Crystal record: Pb7GeS6Se2 (P2/m)

This crystal was built from Pb7SnS6Se2 (P2/m; itself made from PbS by substitution) by replacing Sn by Ge.

How was it computed?
VASP relaxed the cell in HSE06, with PBE PAW potentials (S, Ge_d, Se, Pb_d), a 500 eV cutoff, Gaussian smearing of 0.02 eV, 25% exact exchange screened at 0.2 1/Å, and energies, forces and stresses corrected to twice the k-points along each axis by r2SCAN's change. A copy was also relaxed with r2SCAN (VASP) and the machine-learned potential SevenNet-l3i5.

Computing times, on virtual CPUs of a shared Intel Xeon server
Method | k-points | One run
HSE06 (VASP) | 2×3×1 | 4.8 min on 12 CPUs
r2SCAN (VASP) | 3×6×2 | 3.5 min on 6 CPUs
SevenNet-l3i5 | n/a | under 1 s on 1 CPU
One run is the wall time to compute the 16-atom cell from scratch, at fixed geometry with those k-points, plus any analysis of its bands, orbitals and charges, which differs between methods. Semilocal runs correct the energies, forces and stresses of HSE06 (VASP) for a coarse k-mesh, and a single run's time leaves them out.

A machine-learned potential finds that this structure, once disturbed, distorts and gains at least 10 meV per atom. Spin-orbit coupling is left out of the properties listed below, though the crystal holds Pb. The formation energy's elemental references include the S8 molecule. The HSE06 k-mesh is coarse, which can put its gap about 0.1 eV off.

Where are the atoms?
The crystal is monoclinic, P2/m (No. 10), with a = 7.304 Å, b = 4.207 Å, c = 13.991 Å, β = 100.1°. Its sites are S 2m (0.627, 0, 0.3714), 2m (0.884, 0, 0.1133), 2n (0.354, 1/2, 0.1136); Se 2n (0.120, 1/2, 0.3688); Ge 1b (0, 1/2, 0); Pb 2m (0.245, 0, 0.2360), 1h (1/2, 1/2, 1/2), 2n (0.744, 1/2, 0.2438), 1c (0, 0, 1/2), 1d (1/2, 0, 0).

What does the calculation predict?
Band gap (eV): HSE06 gives 0.56, r2SCAN gives 0.39
Formation energy (eV/atom): HSE06 gives −0.486, r2SCAN gives −0.584, SevenNet-l3i5 gives −0.486
Volume per atom (Å³): HSE06 gives 26.45, r2SCAN gives 26.50, SevenNet-l3i5 gives 26.96

In HSE06 the valence edge is mainly Pb s, S p and Se p. PBEsol in the program GPAW disagrees on the band gap, giving 0.00 eV.